Relaxed structures: Hf2S2SeTe

The amount of Sc in Hf2S2SeTe was varied, by putting it in place of one Hf atom (3-fold site) in cells of 24 and 12 atoms. In each cell the atoms and the lattice relaxed.

Sc substituting for Hf (3-fold site) in Hf2S2SeTe (P3m1), 12.5% Sc, relaxed in r2SCAN+D3(BJ):
{"group": "P3m1", "cell": {"a": 7.449, "c": 12.522}, "sites": [["Hf", "1a", 0, 0, 0.4991], ["Hf", "3d", 0, 0.5, 0.4991], ["Hf", "3d", 0.0017, 0.5008, 0.024], ["S", "1c", "2/3", "1/3", 0.1273], ["S", "1c", "2/3", "1/3", 0.6085], ["S", "3d", 0.1666, 0.3332, 0.6086], ["S", "3d", 0.1696, 0.3392, 0.1276], ["Sc", "1a", 0, 0, 0.0248], ["Se", "1b", "1/3", "2/3", 0.3723], ["Se", "3d", 0.3333, 0.1666, 0.3721], ["Te", "1b", "1/3", "2/3", 0.8678], ["Te", "3d", 0.3344, 0.1672, 0.8686]]}

Sc substituting for Hf (3-fold site) in Hf2S2SeTe (P3m1), 12.5% Sc, relaxed in rVV10:
{"group": "P3m1", "cell": {"a": 7.531, "c": 12.492}, "sites": [["Hf", "1a", 0, 0, 0.4996], ["Hf", "3d", 0, 0.5, 0.4997], ["Hf", "3d", 0.0017, 0.5008, 0.0248], ["S", "1c", "2/3", "1/3", 0.1293], ["S", "1c", "2/3", "1/3", 0.6104], ["S", "3d", 0.1666, 0.3332, 0.6105], ["S", "3d", 0.1692, 0.3383, 0.1294], ["Sc", "1a", 0, 0, 0.0255], ["Se", "1b", "1/3", "2/3", 0.3698], ["Se", "3d", 0.3333, 0.1666, 0.3695], ["Te", "1b", "1/3", "2/3", 0.8652], ["Te", "3d", 0.3339, 0.167, 0.8662]]}

Sc substituting for Hf (3-fold site) in Hf2S2SeTe (P3m1), 25% Sc, relaxed in r2SCAN+D3(BJ):
12
Lattice="3.7075 0 0 -1.8538 3.2108 0 0 0 25.2063" pbc="T T T"
Sc 0 2.141 0.493
S 1.854 1.07 1.711
Se 0 0 4.754
Hf 0 2.141 6.338
S 1.854 1.07 7.733
Te 0 0 10.913
Hf 0 2.141 12.831
S 1.854 1.07 14.154
Se 0 0 17.204
Hf 0 2.141 18.807
S 1.854 1.07 20.177
Te 0 0 23.518

Sc substituting for Hf (3-fold site) in Hf2S2SeTe (P3m1), 25% Sc, relaxed in rVV10:
12
Lattice="3.748 0 0 -1.874 3.2459 0 0 0 25.1785" pbc="T T T"
Sc 0 2.164 0.498
S 1.874 1.082 1.718
Se 0 0 4.713
Hf 0 2.164 6.332
S 1.874 1.082 7.743
Te 0 0 10.873
Hf 0 2.164 12.831
S 1.874 1.082 14.168
Se 0 0 17.16
Hf 0 2.164 18.799
S 1.874 1.082 20.183
Te 0 0 23.464
